Relaxed structures: Pt4GeSi

One point defect at a time was put into Pt4GeSi: Ge-on-Si antisite; Pt-on-Si antisite; Pt-on-Ge antisite. The perfect cell has 24 atoms. Its lattice was held, and the atoms relaxed.

A neutral Ge-on-Si antisite in Pt4GeSi (C2/m), 24-atom cell, relaxed in PBEsol (VASP):
{"group": "C2/m", "cell": {"a": 14.551, "b": 7.877, "c": 7.913, "beta": 122.94}, "sites": [["Ge", "2a", 0, 0, 0], ["Ge", "2c", 0, 0, 0.5], ["Ge", "2d", 0, 0.5, 0.5], ["Ge", "4f", 0.25, 0.25, 0.5], ["Pt", "4i", 0.12, 0.5, 0.3664], ["Pt", "4i", 0.1242, 0, 0.3738], ["Pt", "4i", 0.1277, 0.5, 0.8803], ["Pt", "4i", 0.1318, 0, 0.8827], ["Pt", "8j", 0.1244, 0.2532, 0.1205], ["Pt", "8j", 0.1288, 0.2506, 0.633], ["Si", "2b", 0, 0.5, 0], ["Si", "4e", 0.25, 0.25, 0]]}

A neutral Pt-on-Si antisite in Pt4GeSi (C2/m), 24-atom cell, relaxed in PBEsol (VASP):
24
Lattice="0 7.8767 0 4.3565 0 6.6057 7.2755 3.9383 -0.0595" pbc="T T T"
Si 3.469 5.953 0.033
Si 7.233 7.719 -0.029
Si 3.656 9.793 0.018
Pt 6.021 9.809 0.711
Pt 2.275 3.923 0.838
Pt 2.364 7.907 0.806
Pt 5.76 5.954 0.9
Pt 3.497 1.982 2.417
Pt 7.279 3.978 2.365
Pt 7.122 7.864 2.374
Pt 3.385 5.911 2.489
Ge 5.899 2.134 3.167
Ge 5.818 5.734 3.338
Ge 9.41 7.83 3.272
Ge 2.32 0.06 3.517
Pt 4.805 7.896 3.914
Pt 8.236 9.862 4.115
Pt 4.412 3.909 4.231
Pt 8.123 5.915 4.193
Pt 5.833 2.027 5.651
Pt 5.556 5.863 5.829
Pt 9.199 7.858 5.807
Pt 8.98 3.961 5.938
Pt 4.233 0.181 6.413

A neutral Pt-on-Ge antisite in Pt4GeSi (C2/m), 24-atom cell, relaxed in PBEsol (VASP):
24
Lattice="0 7.8767 0 4.3565 0 6.6057 7.2755 3.9383 -0.0595" pbc="T T T"
Si 3.681 2.007 0.051
Si 7.353 3.928 0.11
Pt 2.549 7.866 0.636
Pt 2.405 3.951 0.739
Pt 6.064 5.903 0.706
Pt 6.022 9.842 0.742
Pt 3.707 5.893 2.237
Pt 7.175 7.893 2.325
Pt 3.365 1.987 2.449
Pt 6.827 3.933 2.514
Pt 9.327 11.593 3.095
Ge 2.195 4.169 3.282
Ge 5.659 9.709 3.266
Ge 5.866 6.053 3.359
Pt 8.233 5.932 4.053
Pt 4.501 3.949 4.168
Pt 4.399 7.858 4.292
Pt 7.897 9.818 4.283
Pt 9.31 7.889 5.726
Pt 9.256 3.921 5.763
Pt 5.607 5.907 5.837
Pt 5.564 1.958 5.856
Si 8.043 5.878 6.429
Si 4.367 3.943 6.583
